Magnetic moments of LiAgCrF6 (P-31c)

The starting structure is that of Li2MnF6 (P-3), with Mn replaced by Cr, and the Li on one of its sites replaced by Ag.

Method
VASP relaxed the atoms and the lattice in PBE+U, with PBE PAW potentials (Li_sv, F, Cr_pv, Ag), a 520 eV cutoff, Gaussian smearing of 0.05 eV, U = 3.7 eV on Cr d and 5×5×3 k-points along the computed cell's own vectors. r2SCAN was run once at that geometry, with no U, from the same starting spins. Its potential for Cr has the 3p shell in the core. The spins are collinear and spin–orbit coupling is left out, so no moment has an orbital part. An atom's moment is the part within a sphere round it, so the atoms' moments needn't add up to the cell's. In a test, such moments on V to Ni lay typically 0.2 to 0.4 μB from measured ordered moments. In a test, a search of spin orders like the one below ended with antiparallel spins for three in four known antiferromagnets, and with parallel ones for seven in eight ferromagnets.

Computing times, on virtual CPUs of a shared Intel Xeon server
Method | k-points | Work | Runs | Total CPU time
PBE+U (VASP) | 5×5×3 | 1 cell of 18 atoms, relaxed | 5 | 2.5 h
r2SCAN (VASP) | 5×5×3 | 1 cell of 18 atoms, fixed geometry | 1 | 45 min
A total includes any relaxation, mostly from another method's geometry, and further runs for band edges, spin states, other properties or references, whose cells and meshes can differ.

A machine-learned potential finds that the relaxed structure, once disturbed, distorts and gains about 29 meV per atom or more. In a metal, r2SCAN tends to overstate moments. The PBE+U formation energy is against the pure elements, each relaxed by the same method but with no U on Cr. It includes the fitted corrections of Wang et al. (2021) that the Materials Project uses: −0.462 eV for each F and −1.999 eV for each Cr. In a test on known compounds, such values lay typically 0.05 eV per atom from measured enthalpies, and over 0.18 in one case of ten. It doesn't show whether the crystal is stable against other compounds.

Structure
The crystal is trigonal (P-31c). Its 18-atom cell in fractional coordinates:
a, b, c = 5.462, 5.462, 8.892 Å; α, β, γ = 90°, 90°, 120°
Li 0 0 0
Li 0 0 0.5
F 0.3185 0.9559 0.6283
F 0.3626 0.0441 0.1283
F 0.9559 0.3185 0.1283
F 0.0441 0.3626 0.6283
F 0.3185 0.3626 0.8717
F 0.3626 0.3185 0.3717
F 0.6374 0.6815 0.6283
F 0.6815 0.6374 0.1283
F 0.9559 0.6374 0.3717
F 0.0441 0.6815 0.8717
F 0.6374 0.9559 0.8717
F 0.6815 0.0441 0.3717
Cr 0.3333 0.6667 0.75
Cr 0.6667 0.3333 0.25
Ag 0.3333 0.6667 0.25
Ag 0.6667 0.3333 0.75

Spin moments in μB, in the same order of atoms:
PBE+U: 0.00 0.00 −0.07 −0.07 −0.07 −0.07 −0.07 −0.07 −0.07 −0.07 −0.07 −0.07 −0.07 −0.07 2.88 2.88 −0.52 −0.52
r2SCAN: 0.00 0.00 −0.05 −0.05 −0.05 −0.05 −0.05 −0.05 −0.05 −0.05 −0.05 −0.05 −0.05 −0.05 2.73 2.73 −0.49 −0.49

Results
Net spin moment of the 18-atom cell: PBE+U gives 4.00 μB, r2SCAN gives 4.00 μB
Formation energy: PBE+U gives −2.482 eV/atom
Volume: PBE+U gives 12.76 Å³ per atom

In PBE+U the state given has antiparallel spins that don't cancel, and no gap or one of under 0.1 eV. Its spins started with sizes of 4 μB on Cr. The crystal was first relaxed from a start with parallel spins, and one other pattern of signs was then tried at that geometry. The first state is the one given. The other had antiparallel spins that cancel, and lay 10 meV per atom of Cr above it. So small a difference leaves the true order open. The relaxation kept the symmetry of the atoms and their starting spins. Any distortions of under 0.02 Å were then averaged out. The crystal started in the space group P-3 and ended in P-31c.